Relaxed structures: Ca3Ga3Si2TaO14

In Ca3Ga3Si2TaO14, one O atom in 28 (next to 1 Ga and 1 Si) was replaced by N or Cl. All runs used one cell of 46 atoms, in which the atoms and the lattice relaxed.

Ca3Ga3Si2TaO14 (P321), relaxed in r2SCAN:
{"group": "P321", "cell": {"a": 8.105, "c": 4.978}, "sites": [["Ca", "3e", 0, 0.5765, 0], ["Ga", "3f", 0, 0.2552, 0.5], ["O", "2d", "1/3", "2/3", 0.7696], ["O", "6g", 0.0846, 0.8594, 0.7639], ["O", "6g", 0.1554, 0.4765, 0.3098], ["Si", "2d", "1/3", "2/3", 0.4489], ["Ta", "1a", 0, 0, 0]]}

Ca3Ga3Si2TaO14 (P321), relaxed in r2SCAN+D3(BJ):
{"group": "P321", "cell": {"a": 8.068, "c": 4.967}, "sites": [["Ca", "3e", 0, 0.4243, 0], ["Ga", "3f", 0, 0.7458, 0.5], ["O", "2d", "1/3", "2/3", 0.2302], ["O", "6g", 0.0832, 0.2254, 0.2367], ["O", "6g", 0.1554, 0.6797, 0.6914], ["Si", "2d", "1/3", "2/3", 0.5515], ["Ta", "1a", 0, 0, 0]]}

N substituting for O (next to 1 Ga and 1 Si) in Ca3Ga3Si2TaO14 (P321), 1 in 28, spin-polarized, relaxed in r2SCAN:
46
Lattice="8.1458 -0.0049 0.0095 -4.0772 7.0356 -0.0026 0.0112 0.003 9.954" pbc="T T T"
Ca 3.429 0.112 0.033
Ca 2.387 4.023 0.042
Ta 4.061 7.027 0.028
Ca -1.694 2.993 0.07
O 0.029 4.622 1.102
O -0.177 1.586 1.192
O 2.778 6.06 1.175
O -2.607 6.419 1.16
O 5.017 1.166 1.514
O 2.639 2.113 1.501
O 4.659 3.718 1.542
Si 4.102 2.331 2.23
Ga 6.07 0.006 2.512
Ga 1.104 1.779 2.491
Ga 5.1 5.249 2.535
Si 0.06 4.658 2.703
O 0.923 3.411 3.346
N -1.529 4.547 3.39
O 0.702 6.014 3.379
O 1.494 0.555 3.797
O 6.886 0.989 3.824
O 4.086 2.289 3.828
O 3.773 5.477 3.802
Ca 3.454 0.093 5.029
Ta 4.067 7.031 4.999
Ca 6.275 2.851 5.069
Ca 2.348 4.075 5.062
O -0.197 1.6 6.141
O 0.064 4.754 6.105
O -2.592 6.398 6.128
O 2.798 6.093 6.186
O 4.966 1.177 6.535
O 2.58 2.148 6.498
O 4.61 3.722 6.533
Si 4.038 2.35 7.234
Ga 6.063 0.028 7.514
Ga 1.034 1.805 7.482
Ga 5.108 5.238 7.491
Si 0.016 4.719 7.701
O -1.5 4.674 8.349
O 0.776 3.413 8.368
O 0.739 6.024 8.407
O 1.482 0.58 8.767
O 6.909 1.02 8.802
O 4.015 2.335 8.826
O 3.837 5.454 8.795

N substituting for O (next to 1 Ga and 1 Si) in Ca3Ga3Si2TaO14 (P321), 1 in 28, spin-polarized, relaxed in PBEsol:
46
Lattice="8.135 -0.0031 0.0153 -4.0702 7.0211 0.0003 0.0182 0.0112 9.9367" pbc="T T T"
Ca 3.414 0.16 0.023
Ca 2.398 4.007 0.038
Ta 4.06 7.008 0.036
Ca -1.645 3.005 0.092
O 0.017 4.576 1.11
O -0.177 1.578 1.191
O 2.781 6.025 1.168
O -2.586 6.417 1.151
O 5.019 1.153 1.491
O 2.644 2.122 1.495
O 4.685 3.717 1.541
Si 4.117 2.325 2.232
Ga 1.107 1.772 2.493
Ga -3.024 5.26 2.54
Ga 2.004 7.017 2.506
Si 0.056 4.635 2.719
O 0.937 3.394 3.373
N -1.53 4.525 3.411
O 0.709 5.999 3.391
O 1.51 0.524 3.781
O 6.893 1.001 3.807
O 4.109 2.26 3.835
O 3.747 5.47 3.802
Ta 8.137 0.003 4.998
Ca 3.453 0.083 5.02
Ca 6.216 2.815 5.039
Ca 2.318 4.103 5.076
O -0.216 1.615 6.113
O 0.107 4.8 6.098
O -2.573 6.401 6.114
O 2.808 6.086 6.192
O 4.946 1.172 6.522
O 2.557 2.164 6.462
O 4.604 3.726 6.515
Si 4.014 2.355 7.222
Ga 6.064 0.044 7.518
Ga 1.015 1.806 7.465
Ga 5.105 5.242 7.484
Si 0.029 4.734 7.701
O -1.495 4.665 8.342
O 0.788 3.417 8.37
O 0.746 6.036 8.44
O 1.49 0.566 8.735
O 6.926 1.056 8.789
O 3.971 2.337 8.821
O 3.82 5.449 8.782

N substituting for O (next to 1 Ga and 1 Si) in Ca3Ga3Si2TaO14 (P321), 1 in 28, spin-polarized, relaxed in r2SCAN+D3(BJ):
46
Lattice="8.1044 -0.0096 0.0051 -4.0605 7.0015 -0.0063 0.0057 -0.0054 9.935" pbc="T T T"
Ca 3.424 0.077 0.043
Ca 2.367 3.995 0.044
Ta 4.032 6.99 0.02
Ca -1.72 2.973 0.064
O 0.026 4.623 1.091
O -0.192 1.586 1.184
O 2.753 6.025 1.164
O -2.596 6.392 1.155
O 4.992 1.159 1.513
O 2.614 2.089 1.486
O 4.617 3.702 1.528
Si 4.069 2.317 2.224
Ga 6.048 0.008 2.513
Ga 1.087 1.76 2.483
Ga 5.063 5.225 2.524
Si 0.055 4.642 2.692
O 0.913 3.392 3.332
N -1.53 4.532 3.382
O 0.694 5.992 3.378
O 1.492 0.535 3.782
O 6.862 1.006 3.812
O 4.041 2.287 3.821
O 3.723 5.448 3.773
Ca 3.44 0.093 5.019
Ca 2.355 4.017 5.037
Ta 4.038 6.988 4.982
Ca 6.281 2.867 5.079
O -0.199 1.583 6.139
O 0.025 4.684 6.085
O -2.578 6.363 6.11
O 2.772 6.037 6.156
O 4.957 1.166 6.509
O 2.57 2.118 6.488
O 4.582 3.703 6.509
Si 4.028 2.33 7.217
Ga 6.039 0.012 7.49
Ga 1.031 1.777 7.476
Ga 5.072 5.214 7.476
Si 0.001 4.674 7.683
O -1.507 4.642 8.345
O 0.768 3.38 8.358
O 0.725 5.984 8.371
O 1.483 0.543 8.746
O 6.877 1.016 8.77
O 4.017 2.316 8.809
O 3.784 5.416 8.763

Cl substituting for O (next to 1 Ga and 1 Si) in Ca3Ga3Si2TaO14 (P321), 1 in 28, relaxed in r2SCAN:
46
Lattice="8.2674 0.0288 0.0081 -4.1081 7.0354 -0.0018 0.0092 0.002 10.1121" pbc="T T T"
Ca -1.594 3.056 0.086
O 0.13 4.616 1.097
O -0.194 1.558 1.248
O -2.635 6.397 1.157
O 3.022 5.971 1.321
O 5.084 1.092 1.445
O 2.697 2.064 1.522
O 4.752 3.641 1.557
Si 4.183 2.241 2.215
Ga 4.618 5.341 2.303
Ga 6.229 0.088 2.482
Ga 1.154 1.693 2.516
Si 0.355 4.659 2.655
O 1.069 3.391 3.346
O 0.9 5.998 3.384
Cl -1.56 4.645 3.634
O 4.247 2.107 3.808
O 1.506 0.563 3.903
O 7.035 0.959 3.86
O 3.894 5.418 4.006
Ca 3.472 0.043 5.104
Ta -4.081 7.021 5.097
Ca 6.136 2.552 5.192
Ca 2.243 4.256 5.237
O -0.232 1.645 6.193
O 0.18 4.965 6.277
O 2.879 6.191 6.349
O -2.603 6.446 6.28
O 2.58 2.295 6.584
O 4.917 1.158 6.7
O 4.747 3.717 6.716
Si 4.024 2.391 7.367
Ga 1.003 1.874 7.529
Ga -3.038 5.25 7.605
Ga 6.142 0.092 7.683
Si 0.067 4.828 7.865
O 0.79 3.476 8.476
O -1.46 4.78 8.497
O 0.82 6.082 8.636
O 1.467 0.683 8.871
O 7.014 1.126 8.933
O 3.96 5.503 8.946
O 3.936 2.357 8.956
Ca 2.505 3.991 10.047
Ta 0.055 0.053 10.051
Ca 3.415 0.152 10.095

Cl substituting for O (next to 1 Ga and 1 Si) in Ca3Ga3Si2TaO14 (P321), 1 in 28, relaxed in PBEsol:
46
Lattice="8.2481 0.0261 0.0272 -4.1008 7.022 -0.0058 0.0325 0.0098 10.1088" pbc="T T T"
Ca -1.539 3.07 0.087
O 0.145 4.578 1.102
O -2.615 6.424 1.148
O -0.217 1.546 1.253
O 3.025 5.938 1.319
O 5.058 1.059 1.444
O 2.694 2.101 1.522
O 4.81 3.627 1.566
Si 4.192 2.237 2.225
Ga 4.634 5.332 2.316
Ga 6.232 0.087 2.491
Ga 1.153 1.673 2.514
Si 0.363 4.636 2.671
O 1.06 3.36 3.384
O 0.92 5.976 3.411
Cl -1.556 4.661 3.654
O 4.259 2.088 3.825
O 1.53 0.546 3.907
O 7.044 0.965 3.875
O 3.889 5.404 4.024
Ca 3.481 0.047 5.104
Ta -4.058 7.007 5.088
Ca 6.125 2.54 5.195
Ca 2.226 4.268 5.237
O -0.252 1.636 6.197
O 0.197 4.974 6.273
O -2.572 6.463 6.278
O 2.901 6.156 6.364
O 2.574 2.317 6.564
O 4.909 1.15 6.698
O 4.771 3.712 6.719
Si 4.018 2.395 7.369
Ga 1.006 1.869 7.521
Ga -3.025 5.257 7.597
Ga 6.154 0.098 7.691
Si 0.077 4.833 7.868
O 0.79 3.469 8.493
O -1.453 4.783 8.51
O 0.833 6.085 8.658
O 1.483 0.671 8.866
O 7.016 1.133 8.965
O 3.903 2.357 8.964
O 3.939 5.498 8.956
Ta 0.069 0.058 10.045
Ca 2.501 3.992 10.046
Ca 3.428 0.199 10.082

Cl substituting for O (next to 1 Ga and 1 Si) in Ca3Ga3Si2TaO14 (P321), 1 in 28, relaxed in r2SCAN+D3(BJ):
46
Lattice="8.2194 0.0238 0.0003 -4.0885 6.9999 0.0009 -0.0004 0.0003 10.0927" pbc="T T T"
Ca -1.636 3.029 0.07
O 0.108 4.625 1.083
O -0.224 1.555 1.247
O -2.623 6.376 1.176
O 2.992 5.93 1.315
O 5.05 1.086 1.431
O 2.666 2.049 1.507
O 4.712 3.623 1.541
Si 4.146 2.227 2.203
Ga 4.585 5.31 2.3
Ga 6.196 0.095 2.47
Ga 1.131 1.678 2.506
Si 0.341 4.648 2.641
O 1.055 3.378 3.325
O 0.884 5.982 3.381
Cl -1.566 4.628 3.626
O 7.001 0.971 3.842
O 4.21 2.102 3.796
O 1.503 0.559 3.893
O 3.853 5.383 3.993
Ca 3.459 0.042 5.09
Ta -4.062 6.988 5.089
Ca 6.101 2.551 5.18
Ca 2.227 4.208 5.222
O -0.24 1.639 6.183
O 0.164 4.919 6.262
O 2.863 6.137 6.332
O -2.584 6.422 6.272
O 2.561 2.269 6.58
O 4.895 1.145 6.676
O 4.712 3.699 6.69
Si 4.005 2.372 7.355
Ga 0.988 1.846 7.526
Ga -3.034 5.234 7.594
Ga 6.111 0.079 7.658
Si 0.058 4.79 7.852
O 0.779 3.444 8.469
O -1.465 4.755 8.49
O 0.816 6.042 8.617
O 1.468 0.656 8.857
O 6.984 1.131 8.886
O 3.945 2.346 8.944
O 3.912 5.466 8.924
Ta 0.041 0.052 10.036
Ca 2.476 3.96 10.03
Ca 3.396 0.102 10.087
